Relaxed structures from a DFT study of Si on Zr's site in ZrO2 (P21/c)

They can include metastable forms and reference structures, such as a clean host or a free molecule. Learned potentials proposed many of the starting structures, and made any amorphous part.

A periodic cell (O48SiZr23, charge -2), relaxed in DD-RSH-CAM:
72
Lattice="6.0144 -5.2253 -5.2696 6.0144 5.2253 -5.2696 3.4302 0 10.5104" pbc="T T T"
O 8.467 0.841 -7.086
Zr 10.249 -0.215 -6.811
Zr 7.334 -2.872 -6.359
Zr 7.307 2.407 -6.368
O 9.021 -1.699 -5.995
O 10.938 1.254 -5.3
O 6.243 -1.311 -5.105
O 11.392 -1.271 -5.096
O 8.187 -3.551 -4.476
O 8.092 1.76 -4.446
Zr 9.842 -2.358 -4.164
Zr 9.816 2.829 -4.171
Zr 4.723 -2.492 -4.132
Zr 6.907 0.204 -3.747
Zr 12.061 0.226 -3.717
O 8.632 -0.899 -3.402
O 5.367 1.271 -2.788
O 10.497 1.36 -2.747
O 5.118 -3.725 -2.525
O 5.863 -1.32 -2.498
O 10.936 -1.315 -2.482
O 5.59 3.705 -2.386
O 7.766 -4.241 -1.967
O 2.559 0.893 -1.862
O 7.695 0.916 -1.857
O 12.841 0.937 -1.897
Zr 4.249 -0.25 -1.546
Zr 9.368 -0.222 -1.518
Zr 14.575 -0.228 -1.538
Zr 6.443 -2.857 -1.11
Zr 6.464 2.37 -1.121
O 3.044 -1.731 -0.778
O 8.171 -1.694 -0.775
O 8.184 3.552 -0.813
O 4.945 1.253 -0.143
O 10.076 1.276 -0.137
O 5.37 -1.29 0.128
O 10.479 -1.272 0.151
O 7.291 -3.585 0.72
O 7.271 1.697 0.773
O 12.4 1.684 0.77
Zr 8.951 -2.407 1.085
Zr 8.958 2.847 1.087
Zr 6.071 0.228 1.524
Zr 11.193 0.222 1.541
Si 1.414 0.355 1.653
O 12.864 -0.904 1.843
O 2.777 -0.745 1.827
O 7.737 -0.944 1.855
O 7.746 4.289 1.866
O 9.703 -3.91 2.412
O 4.547 1.365 2.488
O 9.614 1.354 2.478
O 10.125 3.887 2.679
O 10.051 -1.37 2.769
O 4.975 -1.341 2.781
O 6.852 0.929 3.391
Zr 8.519 -0.258 3.755
Zr 3.432 -0.215 3.755
Zr 5.644 -2.844 4.168
Zr 5.65 2.41 4.158
O 7.281 -1.66 4.509
O 7.191 3.635 4.518
O 9.077 -3.8 4.9
O 9.231 1.182 5.12
O 4.098 1.274 5.102
O 9.513 3.746 5.141
O 4.505 -1.268 5.375
O 6.432 1.691 6.011
Zr 8.121 2.881 6.358
Zr 5.249 0.207 6.769
O 6.93 -0.946 7.116

A periodic cell (O48SiZr23, charge +1, net moment 1 μB), relaxed in DD-RSH-CAM:
72
Lattice="6.0144 -5.2253 -5.2696 6.0144 5.2253 -5.2696 3.4302 0 10.5104" pbc="T T T"
O 8.524 0.837 -7.137
Zr 10.304 -0.226 -6.847
Zr 7.404 -2.796 -6.442
Zr 7.454 2.303 -6.442
O 9.042 -1.724 -6.014
O 10.951 1.256 -5.383
O 11.377 -1.284 -5.112
O 6.211 -1.235 -5.144
O 6.377 4.748 -4.739
O 8.072 -3.63 -4.541
O 8.144 1.723 -4.504
Zr 9.857 -2.38 -4.169
Zr 9.867 2.778 -4.209
Zr 4.652 2.848 -4.072
Zr 6.927 0.219 -3.763
Zr 12.079 0.21 -3.781
O 8.633 -0.94 -3.434
O 5.362 1.261 -2.793
O 10.537 1.323 -2.795
O 5.163 -3.783 -2.663
O 10.983 -1.355 -2.505
O 5.819 -1.321 -2.52
O 5.653 3.709 -2.408
O 7.578 -4.438 -2.185
O 2.561 0.934 -1.887
O 7.709 0.897 -1.891
O 12.873 0.951 -1.947
Zr 9.386 -0.247 -1.561
Zr 14.536 -0.182 -1.603
Zr 4.25 -0.228 -1.542
Zr 6.435 -2.869 -1.197
Zr 6.493 2.349 -1.119
O 8.193 -1.764 -0.852
O 3.078 -1.745 -0.808
O 8.189 3.529 -0.818
O 10.08 1.25 -0.179
O 4.934 1.247 -0.139
O 5.399 -1.307 0.112
O 10.509 -1.3 0.098
O 7.326 -3.651 0.601
O 12.386 1.689 0.749
O 7.273 1.675 0.763
Zr 8.927 -2.414 1.032
Zr 8.954 2.811 1.091
Zr 6.063 0.21 1.509
Zr 11.188 0.195 1.472
Si 1.5 0.259 1.488
O 2.69 -0.828 1.736
O 7.733 -0.965 1.845
O 12.854 -0.951 1.855
O 7.763 4.284 1.856
O 9.676 -3.891 2.414
O 9.657 1.317 2.441
O 4.505 1.339 2.479
O 10.07 -1.35 2.734
O 4.891 -1.349 2.773
O 10.083 3.868 2.843
O 6.85 0.924 3.384
Zr 3.403 -0.242 3.742
Zr 8.531 -0.23 3.723
Zr 5.681 2.393 4.146
Zr 5.638 -2.846 4.157
O 7.305 -1.68 4.484
O 7.491 3.547 4.542
O 9.053 -3.784 4.939
O 4.121 1.25 5.061
O 9.273 1.379 5.103
O 4.485 -1.282 5.411
O 6.417 1.72 6.034
Zr 8.078 -2.389 6.409
Zr 5.214 0.222 6.767
O 6.871 -0.926 7.121
